Relaxed structures: Ti15WSn4C8P4

A second W atom was put on Ti sites at different distances from the first, in W-doped Ti4SnC2P. All runs used one cell of 32 atoms, in which the atoms and the lattice relaxed.

Ti15WSn4C8P4 (P3m1), relaxed in r2SCAN:
{"group": "P3m1", "cell": {"a": 6.352, "c": 12.527}, "sites": [["C", "1c", "2/3", "1/3", 0.2723], ["C", "1c", "2/3", "1/3", 0.729], ["C", "3d", 0.1662, 0.3325, 0.2711], ["C", "3d", 0.1667, 0.3334, 0.7286], ["P", "1a", 0, 0, 0.5], ["P", "3d", 0.0007, 0.5003, 0.4994], ["Sn", "1b", "1/3", "2/3", 0.9991], ["Sn", "3d", 0.3327, 0.1664, 0.0008], ["Ti", "1a", 0, 0, 0.8151], ["Ti", "1b", "1/3", "2/3", 0.3644], ["Ti", "1b", "1/3", "2/3", 0.635], ["Ti", "3d", 0.0003, 0.5002, 0.8167], ["Ti", "3d", 0.3337, 0.1668, 0.6346], ["Ti", "3d", 0.3339, 0.167, 0.3661], ["Ti", "3d", 0.5012, 0.0023, 0.1828], ["W", "1a", 0, 0, 0.1856]]}

Ti15WSn4C8P4 (P3m1), relaxed in PBEsol:
{"group": "P3m1", "cell": {"a": 6.284, "c": 12.484}, "sites": [["C", "1c", "2/3", "1/3", 0.2721], ["C", "1c", "2/3", "1/3", 0.729], ["C", "3d", 0.1664, 0.3327, 0.2711], ["C", "3d", 0.1667, 0.3334, 0.7288], ["P", "1a", 0, 0, 0.5], ["P", "3d", 0.0008, 0.5004, 0.4995], ["Sn", "1b", "1/3", "2/3", 0.9992], ["Sn", "3d", 0.3331, 0.1666, 0.0005], ["Ti", "1a", 0, 0, 0.8156], ["Ti", "1b", "1/3", "2/3", 0.3637], ["Ti", "1b", "1/3", "2/3", 0.6356], ["Ti", "3d", 0.0003, 0.5001, 0.817], ["Ti", "3d", 0.3336, 0.1668, 0.6352], ["Ti", "3d", 0.3342, 0.1671, 0.3654], ["Ti", "3d", 0.5012, 0.0023, 0.1824], ["W", "1a", 0, 0, 0.1851]]}

Ti15WSn4C8P4 (P3m1), relaxed in r2SCAN+SOC:
{"group": "P3m1", "cell": {"a": 6.353, "c": 12.521}, "sites": [["C", "1c", "2/3", "1/3", 0.2723], ["C", "1c", "2/3", "1/3", 0.729], ["C", "3d", 0.1662, 0.3325, 0.2711], ["C", "3d", 0.1667, 0.3334, 0.7286], ["P", "1a", 0, 0, 0.5], ["P", "3d", 0.0006, 0.5003, 0.4993], ["Sn", "1b", "1/3", "2/3", 0.9991], ["Sn", "3d", 0.3327, 0.1663, 0.0008], ["Ti", "1a", 0, 0, 0.8151], ["Ti", "1b", "1/3", "2/3", 0.3645], ["Ti", "1b", "1/3", "2/3", 0.6349], ["Ti", "3d", 0.0003, 0.5002, 0.8167], ["Ti", "3d", 0.3337, 0.1668, 0.6345], ["Ti", "3d", 0.3339, 0.167, 0.3661], ["Ti", "3d", 0.5012, 0.0023, 0.1828], ["W", "1a", 0, 0, 0.1856]]}

Ti7WSn2C4P2 (Cm), close pair, relaxed in r2SCAN:
{"group": "Cm", "cell": {"a": 10.984, "b": 6.356, "c": 12.517, "beta": 90.02}, "sites": [["C", "2a", 0.1665, 0, 0.2722], ["C", "2a", 0.1666, 0.5, 0.2706], ["C", "2a", 0.1668, 0, 0.7292], ["C", "2a", 0.1672, 0.5, 0.7281], ["C", "4b", 0.4162, 0.2526, 0.7289], ["C", "4b", 0.4167, 0.25, 0.2709], ["P", "2a", 0.3336, 0.5, 0.501], ["P", "2a", 0.3336, 0, 0.501], ["P", "4b", 0.083, 0.2505, 0.5019], ["Sn", "2a", 0.4995, 0, 0.9994], ["Sn", "2a", 0.4998, 0.5, 0.0004], ["Sn", "4b", 0.2504, 0.249, 0.999], ["Ti", "2a", 0.0002, 0.5, 0.3647], ["Ti", "2a", 0.0013, 0, 0.6353], ["Ti", "2a", 0.3317, 0.5, 0.8148], ["Ti", "2a", 0.3329, 0, 0.1851], ["Ti", "2a", 0.3336, 0.5, 0.1829], ["Ti", "2a", 0.4992, 0.5, 0.3654], ["Ti", "4b", 0.0833, 0.2494, 0.1832], ["Ti", "4b", 0.0835, 0.2518, 0.8168], ["Ti", "4b", 0.2499, 0.2493, 0.6339], ["Ti", "4b", 0.2503, 0.2513, 0.3657], ["W", "2a", 0.0001, 0.5, 0.636], ["W", "2a", 0.334, 0, 0.8135]]}

Ti7WSn2C4P2 (Cm), close pair, relaxed in PBEsol:
{"group": "Cm", "cell": {"a": 10.87, "b": 6.286, "c": 12.481, "beta": 90.01}, "sites": [["C", "2a", 0.1666, 0, 0.2717], ["C", "2a", 0.1666, 0.5, 0.2706], ["C", "2a", 0.1667, 0, 0.7292], ["C", "2a", 0.1672, 0.5, 0.7283], ["C", "4b", 0.4162, 0.2524, 0.729], ["C", "4b", 0.4168, 0.2499, 0.2708], ["P", "2a", 0.3329, 0, 0.5007], ["P", "2a", 0.3337, 0.5, 0.5009], ["P", "4b", 0.0833, 0.2492, 0.5014], ["Sn", "2a", 0.4999, 0.5, 0.0004], ["Sn", "2a", 0.4999, 0, 0.9996], ["Sn", "4b", 0.2502, 0.2494, 0.9993], ["Ti", "2a", 0.0002, 0.5, 0.3643], ["Ti", "2a", 0.0011, 0, 0.6361], ["Ti", "2a", 0.3318, 0.5, 0.8156], ["Ti", "2a", 0.3331, 0, 0.1846], ["Ti", "2a", 0.3336, 0.5, 0.1826], ["Ti", "2a", 0.4993, 0.5, 0.3646], ["Ti", "4b", 0.0833, 0.2496, 0.1829], ["Ti", "4b", 0.0836, 0.2516, 0.8174], ["Ti", "4b", 0.2497, 0.2495, 0.6346], ["Ti", "4b", 0.2503, 0.2512, 0.365], ["W", "2a", 0.0003, 0.5, 0.6359], ["W", "2a", 0.3336, 0, 0.8144]]}

Ti7WSn2C4P2 (P3m1), middle pair, relaxed in r2SCAN:
{"group": "P3m1", "cell": {"a": 6.345, "c": 12.527}, "sites": [["C", "1c", "2/3", "1/3", 0.2716], ["C", "1c", "2/3", "1/3", 0.7283], ["C", "3d", 0.1663, 0.3327, 0.2709], ["C", "3d", 0.1668, 0.3336, 0.7292], ["P", "1a", 0, 0, 0.4997], ["P", "3d", 0.0015, 0.5007, 0.4981], ["Sn", "1b", "1/3", "2/3", 0.9993], ["Sn", "3d", 0.3319, 0.1659, 0.0008], ["Ti", "1a", 0, 0, 0.8155], ["Ti", "1b", "1/3", "2/3", 0.6362], ["Ti", "3d", 0.332, 0.166, 0.6344], ["Ti", "3d", 0.3359, 0.168, 0.3663], ["Ti", "3d", 0.5, 0.0001, 0.8169], ["Ti", "3d", 0.5011, 0.0023, 0.1829], ["W", "1a", 0, 0, 0.1887], ["W", "1b", "1/3", "2/3", 0.3622]]}

Ti7WSn2C4P2 (P3m1), middle pair, relaxed in PBEsol:
{"group": "P3m1", "cell": {"a": 6.28, "c": 12.484}, "sites": [["C", "1c", "2/3", "1/3", 0.2714], ["C", "1c", "2/3", "1/3", 0.7286], ["C", "3d", 0.1663, 0.3327, 0.271], ["C", "3d", 0.1668, 0.3336, 0.7293], ["P", "1a", 0, 0, 0.4996], ["P", "3d", 0.0001, 0.5, 0.4985], ["Sn", "1b", "1/3", "2/3", 0.9994], ["Sn", "3d", 0.3324, 0.1662, 0.0005], ["Ti", "1a", 0, 0, 0.8159], ["Ti", "1b", "1/3", "2/3", 0.6362], ["Ti", "3d", 0, 0.5, 0.817], ["Ti", "3d", 0.3322, 0.1661, 0.635], ["Ti", "3d", 0.3359, 0.1679, 0.3657], ["Ti", "3d", 0.5012, 0.0023, 0.1825], ["W", "1a", 0, 0, 0.1877], ["W", "1b", "1/3", "2/3", 0.3626]]}

Ti7WSn2C4P2 (Aem2), far pair, relaxed in r2SCAN:
{"group": "Aem2", "cell": {"a": 12.513, "b": 6.344, "c": 10.978}, "sites": [["C", "4c", 0.2703, 0.25, 0.417], ["C", "4c", 0.2719, 0.25, 0.9167], ["C", "8d", 0.2709, 0.0004, 0.6664], ["P", "4b", 0.5, 0, 0.3331], ["P", "4c", 0.4993, 0.25, 0.0835], ["Sn", "4a", 0, 0, 0.0003], ["Sn", "4c", 0.0014, 0.25, 0.7496], ["Ti", "4c", 0.1833, 0.25, 0.082], ["Ti", "4c", 0.3641, 0.25, 0.2501], ["Ti", "4c", 0.3656, 0.25, 0.7502], ["Ti", "8d", 0.1814, 0.0022, 0.8338], ["Ti", "8d", 0.3661, 0.0002, 0.9998], ["W", "4c", 0.1844, 0.25, 0.5839]]}

Ti7WSn2C4P2 (Aem2), far pair, relaxed in PBEsol:
{"group": "Aem2", "cell": {"a": 12.467, "b": 6.278, "c": 10.867}, "sites": [["C", "4c", 0.2706, 0.25, 0.0831], ["C", "4c", 0.2717, 0.25, 0.5833], ["C", "8d", 0.271, 0.0003, 0.8335], ["P", "4b", 0.5, 0, 0.167], ["P", "4c", 0.4994, 0.25, 0.4164], ["Sn", "4a", 0, 0, 0.5], ["Sn", "4c", 0.001, 0.25, 0.7502], ["Ti", "4c", 0.1828, 0.25, 0.418], ["Ti", "4c", 0.3636, 0.25, 0.2499], ["Ti", "4c", 0.3652, 0.25, 0.7496], ["Ti", "8d", 0.1812, 0.0021, 0.6661], ["Ti", "8d", 0.3656, 0.0004, 0.5003], ["W", "4c", 0.1841, 0.25, 0.9162]]}

Ti7WSn2C4P2 (Aem2), far pair, relaxed in r2SCAN+SOC:
{"group": "Aem2", "cell": {"a": 12.511, "b": 6.343, "c": 10.979}, "sites": [["C", "4c", 0.2703, 0.25, 0.083], ["C", "4c", 0.2719, 0.25, 0.5833], ["C", "8d", 0.2708, 0.0004, 0.8335], ["P", "4b", 0.5, 0, 0.1669], ["P", "4c", 0.4993, 0.25, 0.4165], ["Sn", "4a", 0, 0, 0.4997], ["Sn", "4c", 0.0013, 0.25, 0.7504], ["Ti", "4c", 0.1832, 0.25, 0.418], ["Ti", "4c", 0.3641, 0.25, 0.2499], ["Ti", "4c", 0.3656, 0.25, 0.7498], ["Ti", "8d", 0.1813, 0.0022, 0.6661], ["Ti", "8d", 0.3661, 0.0002, 0.5002], ["W", "4c", 0.1843, 0.25, 0.9161]]}
